Relaxed structures: TiSi3C4

The amount of Ta in TiSi3C4 was varied, by putting it in place of one Ti atom (site 2 of 2) in cells of 64 and 32 atoms. In each cell the atoms and the lattice relaxed.

TiSi3C4 (P3m1), relaxed in r2SCAN+D3(BJ):
{"group": "P3m1", "cell": {"a": 3.116, "c": 20.695}, "sites": [["C", "1a", 0, 0, 0.0046], ["C", "1a", 0, 0, 0.2466], ["C", "1a", 0, 0, 0.4875], ["C", "1a", 0, 0, 0.7631], ["C", "1b", "1/3", "2/3", 0.1253], ["C", "1b", "1/3", "2/3", 0.6252], ["C", "1c", "2/3", "1/3", 0.367], ["C", "1c", "2/3", "1/3", 0.8833], ["Si", "1a", 0, 0, 0.096], ["Si", "1a", 0, 0, 0.338], ["Si", "1a", 0, 0, 0.8536], ["Si", "1b", "1/3", "2/3", 0.2169], ["Si", "1c", "2/3", "1/3", 0.4592], ["Si", "1c", "2/3", "1/3", 0.9749], ["Ti", "1a", 0, 0, 0.5877], ["Ti", "1b", "1/3", "2/3", 0.7234]]}

Ta substituting for Ti (site 2 of 2) in TiSi3C4 (P3m1), 12.5% Ta, spin-polarized, relaxed in r2SCAN:
{"group": "P3m1", "cell": {"a": 6.257, "c": 20.825}, "sites": [["C", "1a", 0, 0, 0.0049], ["C", "1a", 0, 0, 0.2461], ["C", "1a", 0, 0, 0.4857], ["C", "1a", 0, 0, 0.7635], ["C", "1b", "1/3", "2/3", 0.3664], ["C", "1b", "1/3", "2/3", 0.8841], ["C", "1c", "2/3", "1/3", 0.1252], ["C", "1c", "2/3", "1/3", 0.6265], ["C", "3d", 0.0001, 0.5, 0.2461], ["C", "3d", 0.0005, 0.5002, 0.7642], ["C", "3d", 0.1667, 0.3333, 0.1252], ["C", "3d", 0.1679, 0.3358, 0.6256], ["C", "3d", 0.3332, 0.1666, 0.8839], ["C", "3d", 0.3334, 0.1667, 0.3661], ["C", "3d", 0.5, 0.0001, 0.0049], ["C", "3d", 0.5001, 0.0003, 0.4867], ["Si", "1a", 0, 0, 0.096], ["Si", "1a", 0, 0, 0.3372], ["Si", "1a", 0, 0, 0.8541], ["Si", "1b", "1/3", "2/3", 0.4585], ["Si", "1b", "1/3", "2/3", 0.9753], ["Si", "1c", "2/3", "1/3", 0.2165], ["Si", "3d", 0.0001, 0.5, 0.8544], ["Si", "3d", 0.0002, 0.5001, 0.3372], ["Si", "3d", 0.1667, 0.3333, 0.2165], ["Si", "3d", 0.3332, 0.1666, 0.9752], ["Si", "3d", 0.3359, 0.1679, 0.4579], ["Si", "3d", 0.5, 0, 0.096], ["Ta", "1a", 0, 0, 0.5871], ["Ti", "1c", "2/3", "1/3", 0.7243], ["Ti", "3d", 0.1674, 0.3347, 0.7245], ["Ti", "3d", 0.5018, 0.0036, 0.5877]]}

Ta substituting for Ti (site 2 of 2) in TiSi3C4 (P3m1), 12.5% Ta, spin-polarized, relaxed in PBEsol:
{"group": "P3m1", "cell": {"a": 6.247, "c": 20.784}, "sites": [["C", "1a", 0, 0, 0.0048], ["C", "1a", 0, 0, 0.2464], ["C", "1a", 0, 0, 0.4861], ["C", "1a", 0, 0, 0.7628], ["C", "1b", "1/3", "2/3", 0.3668], ["C", "1b", "1/3", "2/3", 0.8837], ["C", "1c", "2/3", "1/3", 0.1252], ["C", "1c", "2/3", "1/3", 0.6262], ["C", "3d", 0.0001, 0.5, 0.2464], ["C", "3d", 0.0003, 0.5001, 0.7635], ["C", "3d", 0.1667, 0.3333, 0.1252], ["C", "3d", 0.1683, 0.3366, 0.6256], ["C", "3d", 0.3332, 0.1666, 0.8836], ["C", "3d", 0.3334, 0.1667, 0.3665], ["C", "3d", 0.5, 0.0001, 0.0047], ["C", "3d", 0.5001, 0.0002, 0.4873], ["Si", "1a", 0, 0, 0.096], ["Si", "1a", 0, 0, 0.3376], ["Si", "1a", 0, 0, 0.8536], ["Si", "1b", "1/3", "2/3", 0.4591], ["Si", "1b", "1/3", "2/3", 0.9751], ["Si", "1c", "2/3", "1/3", 0.2167], ["Si", "3d", 0.0001, 0.5, 0.854], ["Si", "3d", 0.0003, 0.5001, 0.3376], ["Si", "3d", 0.1667, 0.3333, 0.2167], ["Si", "3d", 0.3332, 0.1666, 0.975], ["Si", "3d", 0.3359, 0.168, 0.4585], ["Si", "3d", 0.5, 0, 0.096], ["Ta", "1a", 0, 0, 0.5873], ["Ti", "1c", "2/3", "1/3", 0.7237], ["Ti", "3d", 0.1674, 0.3348, 0.7239], ["Ti", "3d", 0.5017, 0.0033, 0.5877]]}

Ta substituting for Ti (site 2 of 2) in TiSi3C4 (P3m1), 12.5% Ta, spin-polarized, relaxed in r2SCAN+D3(BJ):
{"group": "P3m1", "cell": {"a": 6.236, "c": 20.756}, "sites": [["C", "1a", 0, 0, 0.0049], ["C", "1a", 0, 0, 0.2461], ["C", "1a", 0, 0, 0.4856], ["C", "1a", 0, 0, 0.7635], ["C", "1b", "1/3", "2/3", 0.3664], ["C", "1b", "1/3", "2/3", 0.8841], ["C", "1c", "2/3", "1/3", 0.1252], ["C", "1c", "2/3", "1/3", 0.6266], ["C", "3d", 0.0001, 0.5, 0.2462], ["C", "3d", 0.0005, 0.5002, 0.7642], ["C", "3d", 0.1667, 0.3333, 0.1252], ["C", "3d", 0.168, 0.336, 0.6257], ["C", "3d", 0.3332, 0.1666, 0.8839], ["C", "3d", 0.3334, 0.1667, 0.3661], ["C", "3d", 0.5, 0.0001, 0.0049], ["C", "3d", 0.5001, 0.0002, 0.4867], ["Si", "1a", 0, 0, 0.096], ["Si", "1a", 0, 0, 0.3372], ["Si", "1a", 0, 0, 0.8541], ["Si", "1b", "1/3", "2/3", 0.4585], ["Si", "1b", "1/3", "2/3", 0.9753], ["Si", "1c", "2/3", "1/3", 0.2166], ["Si", "3d", 0.0001, 0.5, 0.8544], ["Si", "3d", 0.0003, 0.5001, 0.3373], ["Si", "3d", 0.1667, 0.3333, 0.2165], ["Si", "3d", 0.3332, 0.1666, 0.9752], ["Si", "3d", 0.3359, 0.168, 0.4579], ["Si", "3d", 0.5, 0, 0.096], ["Ta", "1a", 0, 0, 0.587], ["Ti", "1c", "2/3", "1/3", 0.7243], ["Ti", "3d", 0.1674, 0.3347, 0.7244], ["Ti", "3d", 0.5018, 0.0036, 0.5876]]}

Ta substituting for Ti (site 2 of 2) in TiSi3C4 (P3m1), 25% Ta, spin-polarized, relaxed in r2SCAN:
32
Lattice="3.1305 0 0 -1.5652 2.7111 0 0 0 41.7515" pbc="T T T"
C 0 0 0.048
Si 0 0 1.943
C 0 1.807 2.552
Si 0 1.807 4.454
C 0 0 5.071
Si 0 0 6.967
C 1.565 0.904 7.573
Si 1.565 0.904 9.484
C 0 0 10.078
Ta 0 0 12.237
C 0 1.807 13.113
Ti 0 1.807 15.193
C 0 0 16.026
Si 0 0 17.908
C 1.565 0.904 18.525
Si 1.565 0.904 20.426
C 0 0 21.044
Si 0 0 22.939
C 0 1.807 23.548
Si 0 1.807 25.45
C 0 0 26.067
Si 0 0 27.963
C 1.565 0.904 28.566
Si 1.565 0.904 30.48
C 0 0 31.069
Ti 0 0 33.149
C 0 1.807 33.925
Ti 0 1.807 35.964
C 0 0 36.784
Si 0 0 38.663
C 1.565 0.904 39.281
Si 1.565 0.904 41.181

Ta substituting for Ti (site 2 of 2) in TiSi3C4 (P3m1), 25% Ta, spin-polarized, relaxed in PBEsol:
32
Lattice="3.1253 0 0 -1.5627 2.7066 0 0 0 41.668" pbc="T T T"
C 0 0 0.044
Si 0 0 1.938
C 0 1.804 2.547
Si 0 1.804 4.448
C 0 0 5.065
Si 0 0 6.96
C 1.563 0.902 7.565
Si 1.563 0.902 9.475
C 0 0 10.069
Ta 0 0 12.215
C 0 1.804 13.085
Ti 0 1.804 15.152
C 0 0 15.981
Si 0 0 17.864
C 1.563 0.902 18.481
Si 1.563 0.902 20.381
C 0 0 20.999
Si 0 0 22.894
C 0 1.804 23.502
Si 0 1.804 25.404
C 0 0 26.02
Si 0 0 27.917
C 1.563 0.902 28.518
Si 1.563 0.902 30.432
C 0 0 31.018
Ti 0 0 33.086
C 0 1.804 33.854
Ti 0 1.804 35.879
C 0 0 36.696
Si 0 0 38.576
C 1.563 0.902 39.194
Si 1.563 0.902 41.093

Ta substituting for Ti (site 2 of 2) in TiSi3C4 (P3m1), 25% Ta, spin-polarized, relaxed in r2SCAN+D3(BJ):
32
Lattice="3.1197 0 0 -1.5599 2.7017 0 0 0 41.6119" pbc="T T T"
C 0 0 0.048
Si 0 0 1.936
C 0 1.801 2.543
Si 0 1.801 4.438
C 0 0 5.053
Si 0 0 6.943
C 1.56 0.901 7.546
Si 1.56 0.901 9.451
C 0 0 10.042
Ta 0 0 12.194
C 0 1.801 13.072
Ti 0 1.801 15.143
C 0 0 15.974
Si 0 0 17.85
C 1.56 0.901 18.464
Si 1.56 0.901 20.359
C 0 0 20.974
Si 0 0 22.864
C 0 1.801 23.47
Si 0 1.801 25.366
C 0 0 25.98
Si 0 0 27.871
C 1.56 0.901 28.471
Si 1.56 0.901 30.378
C 0 0 30.964
Ti 0 0 33.036
C 0 1.801 33.811
Ti 0 1.801 35.842
C 0 0 36.661
Si 0 0 38.534
C 1.56 0.901 39.149
Si 1.56 0.901 41.043
